Relaxed structures: WMoN2

The amount of Sn in WMoN2 was varied, by putting it in place of one W atom (site 2 of 2) in cells of 32 and 16 atoms. In each cell the atoms and the lattice relaxed.

WMoN2 (P3m1), relaxed in LDA (VASP):
{"group": "P3m1", "cell": {"a": 2.825, "c": 11.345}, "sites": [["Mo", "1a", 0, 0, 0.0021], ["Mo", "1a", 0, 0, 0.2485], ["N", "1b", "1/3", "2/3", 0.1281], ["N", "1b", "1/3", "2/3", 0.371], ["N", "1c", "2/3", "1/3", 0.6306], ["N", "1c", "2/3", "1/3", 0.8701], ["W", "1a", 0, 0, 0.4982], ["W", "1a", 0, 0, 0.7514]]}

Sn substituting for W (site 2 of 2) in WMoN2 (P3m1), 12.5% Sn, relaxed in LDA (VASP):
{"group": "P3m1", "cell": {"a": 5.66, "c": 11.547}, "sites": [["Mo", "1a", 0, 0, 0.0025], ["Mo", "1a", 0, 0, 0.2447], ["Mo", "3d", 0.0019, 0.5009, 0.2436], ["Mo", "3d", 0.5001, 0.0001, 0.0022], ["N", "1b", "1/3", "2/3", 0.6354], ["N", "1b", "1/3", "2/3", 0.8718], ["N", "1c", "2/3", "1/3", 0.1268], ["N", "1c", "2/3", "1/3", 0.3706], ["N", "3d", 0.1665, 0.333, 0.1254], ["N", "3d", 0.1744, 0.3489, 0.3574], ["N", "3d", 0.3336, 0.1668, 0.873], ["N", "3d", 0.3461, 0.1731, 0.6433], ["Sn", "1a", 0, 0, 0.4982], ["W", "1a", 0, 0, 0.7558], ["W", "3d", 0.0003, 0.5001, 0.4969], ["W", "3d", 0.5008, 0.0016, 0.7563]]}

Sn substituting for W (site 2 of 2) in WMoN2 (P3m1), 25% Sn, relaxed in LDA (VASP):
16
Lattice="2.8484 0.0008 -0.0851 -1.4236 2.4672 0.0851 -0.7145 0.4125 23.797" pbc="T T T"
N 0.423 1.501 1.172
Mo -0.96 2.299 2.599
N 0.5 1.456 3.754
Sn 0.567 1.417 5.955
N 0.632 1.38 8.167
W 2.093 0.537 9.332
N 0.709 1.335 10.747
Mo 2.177 0.488 12.147
N -0.628 2.108 13.696
Mo 2.26 0.44 14.934
N -0.546 2.06 16.436
W -0.504 0.39 17.84
N 0.965 1.188 19.303
W -1.842 2.809 20.782
N 1.046 1.141 22.005
Mo -1.758 2.76 23.613
